Relaxed structures: Cu2ZnSnSe4

Biaxial strain was applied to Cu2ZnSnSe4 in the (001) plane. Positive strain is tensile. The atoms and the rest of the lattice relaxed, so that the only stress is the imposed one.

Cu2ZnSnSe4 (I-42m), -1.6% biaxial strain in the (001) plane, relaxed in PBEsol (GPAW):
{"group": "I-42m", "cell": {"a": 5.575, "c": 11.561}, "sites": [["Cu", "4d", 0, 0.5, 0.25], ["Se", "8i", 0.2391, 0.2391, 0.8651], ["Sn", "2b", 0, 0, 0.5], ["Zn", "2a", 0, 0, 0]]}

Cu2ZnSnSe4 (I-42m), -0.8% biaxial strain in the (001) plane, relaxed in PBEsol (GPAW):
{"group": "I-42m", "cell": {"a": 5.62, "c": 11.446}, "sites": [["Cu", "4d", 0, 0.5, 0.25], ["Se", "8i", 0.2394, 0.2394, 0.8648], ["Sn", "2b", 0, 0, 0.5], ["Zn", "2a", 0, 0, 0]]}

Cu2ZnSnSe4 (I-42m), +0.8% biaxial strain in the (001) plane, relaxed in PBEsol (GPAW):
{"group": "I-42m", "cell": {"a": 5.711, "c": 11.211}, "sites": [["Cu", "4d", 0, 0.5, 0.25], ["Se", "8i", 0.2399, 0.2399, 0.8641], ["Sn", "2b", 0, 0, 0.5], ["Zn", "2a", 0, 0, 0]]}

Cu2ZnSnSe4 (I-42m), +1.6% biaxial strain in the (001) plane, relaxed in PBEsol (GPAW):
{"group": "I-42m", "cell": {"a": 5.756, "c": 11.094}, "sites": [["Cu", "4d", 0, 0.5, 0.25], ["Se", "8i", 0.2401, 0.2401, 0.8638], ["Sn", "2b", 0, 0, 0.5], ["Zn", "2a", 0, 0, 0]]}

Cu2ZnSnSe4 (I-42m), +1.6% biaxial strain in the (001) plane, other dimensions held, relaxed in PBEsol (GPAW):
{"group": "I-42m", "cell": {"a": 5.756, "c": 11.33}, "sites": [["Cu", "4d", 0, 0.5, 0.25], ["Se", "8i", 0.2404, 0.2404, 0.8643], ["Sn", "2b", 0, 0, 0.5], ["Zn", "2a", 0, 0, 0]]}
